Relaxed structures: Y6CuBi2

In Y6CuBi2, one Bi atom in 6 was replaced by In or Sn. All runs used one cell of 27 atoms, in which the atoms and the lattice relaxed.

Y6CuBi2 (P31m), spin-polarized, relaxed in r2SCAN+rVV10:
{"group": "P31m", "cell": {"a": 8.366, "c": 4.17}, "sites": [["Bi", "2b", "1/3", "2/3", 0.5], ["Cu", "1a", 0, 0, 0.0001], ["Y", "3c", 0, 0.238, 0.4999], ["Y", "3c", 0, 0.595, 0]]}

Y6CuBi2 (P31m), spin-polarized, relaxed in HSE06:
{"group": "P31m", "cell": {"a": 8.415, "c": 4.187}, "sites": [["Bi", "2b", "1/3", "2/3", 0.5], ["Cu", "1a", 0, 0, 0.0001], ["Y", "3c", 0, 0.2385, 0.4999], ["Y", "3c", 0, 0.5939, 0]]}

In substituting for Bi in Y6CuBi2 (P31m), 1 in 6, spin-polarized, relaxed in r2SCAN:
{"group": "R3", "cell": {"a": 14.538, "c": 12.575}, "sites": [["Bi", "3a", 0, 0, 0.1664], ["Bi", "3a", 0, 0, 0.5007], ["Bi", "9b", 0.0016, 0.668, 0.1667], ["Cu", "9b", 0.0005, 0.3335, 0.3333], ["In", "3a", 0, 0, 0.8332], ["Y", "9b", 0.0632, 0.8657, 0.3336], ["Y", "9b", 0.0633, 0.8664, 0.9974], ["Y", "9b", 0.0633, 0.8662, 0.6691], ["Y", "9b", 0.1577, 0.4121, 0.166], ["Y", "9b", 0.159, 0.413, 0.8331], ["Y", "9b", 0.1612, 0.4158, 0.5007]]}

In substituting for Bi in Y6CuBi2 (P31m), 1 in 6, spin-polarized, relaxed in PBEsol:
{"group": "R3", "cell": {"a": 14.571, "c": 11.957}, "sites": [["Bi", "3a", 0, 0, 0.4949], ["Bi", "3a", 0, 0, 0.8388], ["Bi", "9b", 0.0022, 0.6684, 0.5001], ["Cu", "9b", 0.0013, 0.3338, 0.3333], ["In", "3a", 0, 0, 0.1666], ["Y", "9b", 0.0648, 0.8669, 0.6667], ["Y", "9b", 0.0657, 0.8643, 0.0026], ["Y", "9b", 0.0663, 0.8645, 0.3307], ["Y", "9b", 0.1599, 0.4136, 0.5009], ["Y", "9b", 0.1613, 0.4149, 0.1658], ["Y", "9b", 0.1617, 0.4147, 0.8332]]}

In substituting for Bi in Y6CuBi2 (P31m), 1 in 6, spin-polarized, relaxed in HSE06:
{"group": "R3", "cell": {"a": 14.55, "c": 12.594}, "sites": [["Bi", "3a", 0, 0, 0.5], ["Bi", "3a", 0, 0, 0.8338], ["Bi", "9b", 0.0016, 0.668, 0.5], ["Cu", "9b", 0.0004, 0.3336, 0.6667], ["In", "3a", 0, 0, 0.1665], ["Y", "9b", 0.0629, 0.8656, 0.6669], ["Y", "9b", 0.063, 0.8661, 0.3309], ["Y", "9b", 0.063, 0.866, 0.0022], ["Y", "9b", 0.1587, 0.4126, 0.4995], ["Y", "9b", 0.16, 0.4135, 0.1664], ["Y", "9b", 0.1621, 0.4165, 0.834]]}

Sn substituting for Bi in Y6CuBi2 (P31m), 1 in 6, spin-polarized, relaxed in r2SCAN:
{"group": "R3", "cell": {"a": 14.518, "c": 12.591}, "sites": [["Bi", "3a", 0, 0, 0.5007], ["Bi", "3a", 0, 0, 0.833], ["Bi", "9b", 0.0007, 0.6673, 0.5], ["Cu", "9b", 0.0002, 0.3326, 0], ["Sn", "3a", 0, 0, 0.1665], ["Y", "9b", 0.0627, 0.8669, 0.3312], ["Y", "9b", 0.0629, 0.8668, 0.002], ["Y", "9b", 0.0636, 0.8651, 0.6668], ["Y", "9b", 0.1579, 0.4121, 0.4991], ["Y", "9b", 0.1586, 0.4125, 0.1669], ["Y", "9b", 0.1604, 0.4149, 0.8339]]}

Sn substituting for Bi in Y6CuBi2 (P31m), 1 in 6, spin-polarized, relaxed in PBEsol:
{"group": "R3", "cell": {"a": 14.44, "c": 12.171}, "sites": [["Bi", "3a", 0, 0, 0.1672], ["Bi", "3a", 0, 0, 0.4995], ["Bi", "9b", 0.0006, 0.667, 0.1667], ["Cu", "9b", 0.0019, 0.3349, 0.3333], ["Sn", "3a", 0, 0, 0.8334], ["Y", "9b", 0.0646, 0.8671, 0.9988], ["Y", "9b", 0.0652, 0.8676, 0.6683], ["Y", "9b", 0.0661, 0.8664, 0.3329], ["Y", "9b", 0.1597, 0.413, 0.1648], ["Y", "9b", 0.1601, 0.4134, 0.834], ["Y", "9b", 0.1627, 0.4162, 0.5012]]}

Sn substituting for Bi in Y6CuBi2 (P31m), 1 in 6, spin-polarized, relaxed in r2SCAN+rVV10:
{"group": "R3", "cell": {"a": 14.465, "c": 12.515}, "sites": [["Bi", "3a", 0, 0, 0.1674], ["Bi", "3a", 0, 0, 0.4996], ["Bi", "9b", 0.0007, 0.6672, 0.1667], ["Cu", "9b", 0.001, 0.3342, 0.3333], ["Sn", "3a", 0, 0, 0.8333], ["Y", "9b", 0.0627, 0.8667, 0.9982], ["Y", "9b", 0.0629, 0.8667, 0.6685], ["Y", "9b", 0.0637, 0.8651, 0.3334], ["Y", "9b", 0.1583, 0.4123, 0.1656], ["Y", "9b", 0.1589, 0.4127, 0.8334], ["Y", "9b", 0.1608, 0.4151, 0.5008]]}

Sn substituting for Bi in Y6CuBi2 (P31m), 1 in 6, spin-polarized, relaxed in HSE06:
{"group": "R3", "cell": {"a": 14.536, "c": 12.593}, "sites": [["Bi", "3a", 0, 0, 0.5007], ["Bi", "3a", 0, 0, 0.8329], ["Bi", "9b", 0.0008, 0.6673, 0.5], ["Cu", "9b", 0.0002, 0.3326, 0], ["Sn", "3a", 0, 0, 0.1665], ["Y", "9b", 0.0621, 0.8666, 0.3311], ["Y", "9b", 0.0622, 0.8664, 0.0021], ["Y", "9b", 0.063, 0.8648, 0.6669], ["Y", "9b", 0.1587, 0.4125, 0.4991], ["Y", "9b", 0.1594, 0.4129, 0.1668], ["Y", "9b", 0.161, 0.4153, 0.834]]}
